Relaxed structures: CdZnCl4

In CdZnCl4, every Zn atom was replaced by Mg or Hg. Each began in the structure of CdZnCl4, and the atoms and the lattice relaxed within its symmetry.

CdMgCl4 (C2/m), relaxed in PBE+D3(BJ):
{"group": "C2/m", "cell": {"a": 11.929, "b": 3.73, "c": 6.51, "beta": 100.54}, "sites": [["Cd", "2d", 0, 0.5, 0.5], ["Cl", "4i", 0.1183, 0.5, 0.8859], ["Cl", "4i", 0.1222, 0, 0.3591], ["Mg", "2a", 0, 0, 0]]}
